Relaxed structures: Ca3Ta3WN8

In Ca3Ta3WN8, one N atom in 16 (6-fold site) was replaced by C, O or Cl. All runs used one cell of 30 atoms, in which the atoms and the lattice relaxed.

Ca3Ta3WN8 (R-3m), relaxed in r2SCAN:
{"group": "R-3m", "cell": {"a": 6.204, "c": 16.841}, "sites": [["Ca", "9d", 0, 0.5, 0.5], ["N", "6c", 0, 0, 0.2619], ["N", "18h", 0.0051, 0.5025, 0.734], ["Ta", "9e", 0, 0.5, 0], ["W", "3a", 0, 0, 0]]}

Ca3Ta3WN8 (R-3m), relaxed in PBEsol:
{"group": "R-3m", "cell": {"a": 6.165, "c": 16.752}, "sites": [["Ca", "9d", 0, 0.5, 0.5], ["N", "6c", 0, 0, 0.2614], ["N", "18h", 0.0055, 0.5028, 0.7348], ["Ta", "9e", 0, 0.5, 0], ["W", "3a", 0, 0, 0]]}

Ca3Ta3WN8 (R-3m), relaxed in HSE06:
{"group": "R-3m", "cell": {"a": 6.184, "c": 16.845}, "sites": [["Ca", "9d", 0, 0.5, 0.5], ["N", "6c", 0, 0, 0.2617], ["N", "18h", 0.0056, 0.5028, 0.7339], ["Ta", "9e", 0, 0.5, 0], ["W", "3a", 0, 0, 0]]}

Ca3Ta3WN8 (R-3m), relaxed in HSE12s:
{"group": "R-3m", "cell": {"a": 6.174, "c": 16.809}, "sites": [["Ca", "9d", 0, 0.5, 0.5], ["N", "6c", 0, 0, 0.2619], ["N", "18h", 0.0059, 0.503, 0.7336], ["Ta", "9e", 0, 0.5, 0], ["W", "3a", 0, 0, 0]]}

C substituting for N (6-fold site) in Ca3Ta3WN8 (R-3m), 1 in 16, relaxed in r2SCAN:
{"group": "R3m", "cell": {"a": 6.222, "c": 33.787}, "sites": [["C", "3a", 0, 0, 0.8682], ["Ca", "9b", 0.002, 0.501, 0.2504], ["Ca", "9b", 0.1667, 0.3334, 0.0833], ["N", "3a", 0, 0, 0.1306], ["N", "3a", 0, 0, 0.3692], ["N", "3a", 0, 0, 0.6316], ["N", "9b", 0.005, 0.5025, 0.6335], ["N", "9b", 0.0068, 0.5034, 0.1328], ["N", "9b", 0.1694, 0.3388, 0.7004], ["N", "9b", 0.1716, 0.3431, 0.1996], ["Ta", "9b", 0, 0.5, 0.0003], ["Ta", "9b", 0.0061, 0.5031, 0.4994], ["W", "3a", 0, 0, 0.0001], ["W", "3a", 0, 0, 0.5014]]}

C substituting for N (6-fold site) in Ca3Ta3WN8 (R-3m), 1 in 16, relaxed in PBEsol:
{"group": "R3m", "cell": {"a": 6.182, "c": 33.595}, "sites": [["C", "3a", 0, 0, 0.1314], ["Ca", "9b", 0.0001, 0.5001, 0.25], ["Ca", "9b", 0.1679, 0.3357, 0.083], ["N", "3a", 0, 0, 0.3686], ["N", "3a", 0, 0, 0.6305], ["N", "3a", 0, 0, 0.8696], ["N", "9b", 0.0061, 0.503, 0.6326], ["N", "9b", 0.0091, 0.5046, 0.1333], ["N", "9b", 0.1694, 0.3388, 0.7003], ["N", "9b", 0.1704, 0.3408, 0.2009], ["Ta", "9b", 0.1667, 0.3334, 0.3331], ["Ta", "9b", 0.169, 0.338, 0.8337], ["W", "3a", 0, 0, 0.4992], ["W", "3a", 0, 0, 0.9999]]}

C substituting for N (6-fold site) in Ca3Ta3WN8 (R-3m), 1 in 16, relaxed in HSE06:
{"group": "R3m", "cell": {"a": 6.202, "c": 33.799}, "sites": [["C", "3a", 0, 0, 0.8683], ["Ca", "9b", 0.0018, 0.5009, 0.2504], ["Ca", "9b", 0.1667, 0.3334, 0.0832], ["N", "3a", 0, 0, 0.1305], ["N", "3a", 0, 0, 0.3693], ["N", "3a", 0, 0, 0.6315], ["N", "9b", 0.0056, 0.5028, 0.6336], ["N", "9b", 0.0074, 0.5037, 0.1329], ["N", "9b", 0.1697, 0.3394, 0.7003], ["N", "9b", 0.1721, 0.3442, 0.1995], ["Ta", "9b", 0, 0.5, 0.0003], ["Ta", "9b", 0.0064, 0.5032, 0.4993], ["W", "3a", 0, 0, 0.0001], ["W", "3a", 0, 0, 0.5016]]}

C substituting for N (6-fold site) in Ca3Ta3WN8 (R-3m), 1 in 16, relaxed in HSE12s:
{"group": "R3m", "cell": {"a": 6.192, "c": 33.732}, "sites": [["C", "3a", 0, 0, 0.1317], ["Ca", "9b", 0.1667, 0.3333, 0.5834], ["Ca", "9b", 0.1676, 0.3352, 0.0829], ["N", "3a", 0, 0, 0.3684], ["N", "3a", 0, 0, 0.6308], ["N", "3a", 0, 0, 0.8694], ["N", "9b", 0.0063, 0.5031, 0.6331], ["N", "9b", 0.0112, 0.5056, 0.1339], ["N", "9b", 0.1696, 0.3392, 0.6996], ["N", "9b", 0.1706, 0.3412, 0.2004], ["Ta", "9b", 0, 0.5, 0.9997], ["Ta", "9b", 0.1698, 0.3396, 0.834], ["W", "3a", 0, 0, 0.4985], ["W", "3a", 0, 0, 0.9999]]}

O substituting for N (6-fold site) in Ca3Ta3WN8 (R-3m), 1 in 16, relaxed in r2SCAN:
{"group": "R3m", "cell": {"a": 6.203, "c": 33.621}, "sites": [["Ca", "9b", 0.0005, 0.5003, 0.2504], ["Ca", "9b", 0.1672, 0.3344, 0.0833], ["N", "3a", 0, 0, 0.1304], ["N", "3a", 0, 0, 0.3689], ["N", "3a", 0, 0, 0.6304], ["N", "9b", 0.0043, 0.5022, 0.1332], ["N", "9b", 0.005, 0.5025, 0.6325], ["N", "9b", 0.1681, 0.3362, 0.2007], ["N", "9b", 0.1693, 0.3386, 0.7002], ["O", "3a", 0, 0, 0.8704], ["Ta", "9b", 0.0004, 0.5002, 0.9998], ["Ta", "9b", 0.1712, 0.3424, 0.833], ["W", "3a", 0, 0, 0.0002], ["W", "3a", 0, 0, 0.5]]}

O substituting for N (6-fold site) in Ca3Ta3WN8 (R-3m), 1 in 16, relaxed in PBEsol:
{"group": "R3m", "cell": {"a": 6.162, "c": 33.459}, "sites": [["Ca", "9b", 0.0009, 0.5004, 0.25], ["Ca", "9b", 0.167, 0.3339, 0.0829], ["N", "3a", 0, 0, 0.3698], ["N", "3a", 0, 0, 0.6308], ["N", "3a", 0, 0, 0.8697], ["N", "9b", 0.0032, 0.5016, 0.1322], ["N", "9b", 0.0057, 0.5028, 0.6327], ["N", "9b", 0.169, 0.3379, 0.2006], ["N", "9b", 0.1694, 0.3388, 0.7012], ["O", "3a", 0, 0, 0.1294], ["Ta", "9b", 0.0079, 0.5039, 0.5003], ["Ta", "9b", 0.1669, 0.3337, 0.3336], ["W", "3a", 0, 0, 0.5], ["W", "3a", 0, 0, 0.9999]]}

O substituting for N (6-fold site) in Ca3Ta3WN8 (R-3m), 1 in 16, relaxed in HSE06:
{"group": "R3m", "cell": {"a": 6.182, "c": 33.638}, "sites": [["Ca", "9b", 0.0012, 0.5006, 0.2499], ["Ca", "9b", 0.167, 0.334, 0.0829], ["N", "3a", 0, 0, 0.3696], ["N", "3a", 0, 0, 0.631], ["N", "3a", 0, 0, 0.8698], ["N", "9b", 0.0034, 0.5017, 0.1327], ["N", "9b", 0.0061, 0.503, 0.6332], ["N", "9b", 0.1693, 0.3386, 0.2], ["N", "9b", 0.1696, 0.3392, 0.7008], ["O", "3a", 0, 0, 0.1296], ["Ta", "9b", 0.0092, 0.5046, 0.5003], ["Ta", "9b", 0.1669, 0.3338, 0.3336], ["W", "3a", 0, 0, 0.4997], ["W", "3a", 0, 0, 0.9998]]}

O substituting for N (6-fold site) in Ca3Ta3WN8 (R-3m), 1 in 16, relaxed in HSE12s:
{"group": "R3m", "cell": {"a": 6.172, "c": 33.559}, "sites": [["Ca", "9b", 0.0012, 0.5006, 0.2499], ["Ca", "9b", 0.167, 0.3339, 0.083], ["N", "3a", 0, 0, 0.3696], ["N", "3a", 0, 0, 0.6311], ["N", "3a", 0, 0, 0.8698], ["N", "9b", 0.0038, 0.5019, 0.1328], ["N", "9b", 0.0063, 0.5032, 0.6333], ["N", "9b", 0.1694, 0.3387, 0.1998], ["N", "9b", 0.1697, 0.3394, 0.7007], ["O", "3a", 0, 0, 0.1297], ["Ta", "9b", 0.0092, 0.5046, 0.5003], ["Ta", "9b", 0.1669, 0.3337, 0.3336], ["W", "3a", 0, 0, 0.4997], ["W", "3a", 0, 0, 0.9998]]}

Cl substituting for N (6-fold site) in Ca3Ta3WN8 (R-3m), 1 in 16, relaxed in r2SCAN:
{"group": "R3m", "cell": {"a": 6.299, "c": 34.13}, "sites": [["Ca", "9b", 0.0012, 0.5006, 0.2512], ["Ca", "9b", 0.1748, 0.3496, 0.0802], ["Cl", "3a", 0, 0, 0.1294], ["N", "3a", 0, 0, 0.3675], ["N", "3a", 0, 0, 0.6316], ["N", "3a", 0, 0, 0.8768], ["N", "9b", 0.0051, 0.5026, 0.6335], ["N", "9b", 0.0108, 0.5054, 0.1325], ["N", "9b", 0.1699, 0.3398, 0.6995], ["N", "9b", 0.1765, 0.3531, 0.1991], ["Ta", "9b", 0.0004, 0.5002, 0.9991], ["Ta", "9b", 0.0492, 0.5246, 0.5013], ["W", "3a", 0, 0, 0.0008], ["W", "3a", 0, 0, 0.5049]]}

Cl substituting for N (6-fold site) in Ca3Ta3WN8 (R-3m), 1 in 16, relaxed in PBEsol:
{"group": "R3m", "cell": {"a": 6.243, "c": 33.97}, "sites": [["Ca", "9b", 0.0022, 0.5011, 0.251], ["Ca", "9b", 0.1744, 0.3488, 0.0796], ["Cl", "3a", 0, 0, 0.1288], ["N", "3a", 0, 0, 0.3677], ["N", "3a", 0, 0, 0.6311], ["N", "3a", 0, 0, 0.8764], ["N", "9b", 0.0068, 0.5034, 0.633], ["N", "9b", 0.0106, 0.5053, 0.1329], ["N", "9b", 0.1695, 0.3391, 0.6999], ["N", "9b", 0.1744, 0.3488, 0.1998], ["Ta", "9b", 0.0418, 0.5209, 0.502], ["Ta", "9b", 0.1671, 0.3342, 0.3326], ["W", "3a", 0, 0, 0.5035], ["W", "3a", 0, 0, 0.9997]]}

Cl substituting for N (6-fold site) in Ca3Ta3WN8 (R-3m), 1 in 16, relaxed in HSE06:
{"group": "R3m", "cell": {"a": 6.281, "c": 34.115}, "sites": [["Ca", "9b", 0.0009, 0.5005, 0.2507], ["Ca", "9b", 0.1749, 0.3498, 0.0808], ["Cl", "3a", 0, 0, 0.1298], ["N", "3a", 0, 0, 0.3677], ["N", "3a", 0, 0, 0.6317], ["N", "3a", 0, 0, 0.8769], ["N", "9b", 0.0051, 0.5026, 0.6337], ["N", "9b", 0.0113, 0.5057, 0.1323], ["N", "9b", 0.1706, 0.3412, 0.6992], ["N", "9b", 0.1773, 0.3546, 0.199], ["Ta", "9b", 0.0018, 0.5009, 0.9989], ["Ta", "9b", 0.0495, 0.5248, 0.5013], ["W", "3a", 0, 0, 0.0017], ["W", "3a", 0, 0, 0.5048]]}

Cl substituting for N (6-fold site) in Ca3Ta3WN8 (R-3m), 1 in 16, relaxed in HSE12s:
{"group": "R3m", "cell": {"a": 6.271, "c": 34.056}, "sites": [["Ca", "9b", 0.0165, 0.5082, 0.2526], ["Ca", "9b", 0.1671, 0.3342, 0.0825], ["Cl", "3a", 0, 0, 0.8703], ["N", "3a", 0, 0, 0.1232], ["N", "3a", 0, 0, 0.3683], ["N", "3a", 0, 0, 0.6324], ["N", "9b", 0.0076, 0.5038, 0.6342], ["N", "9b", 0.0219, 0.5109, 0.1344], ["N", "9b", 0.1694, 0.3389, 0.6995], ["N", "9b", 0.1726, 0.3453, 0.2009], ["Ta", "9b", 0.1673, 0.3346, 0.3344], ["Ta", "9b", 0.1914, 0.3829, 0.8321], ["W", "3a", 0, 0, 0.4951], ["W", "3a", 0, 0, 0.9986]]}
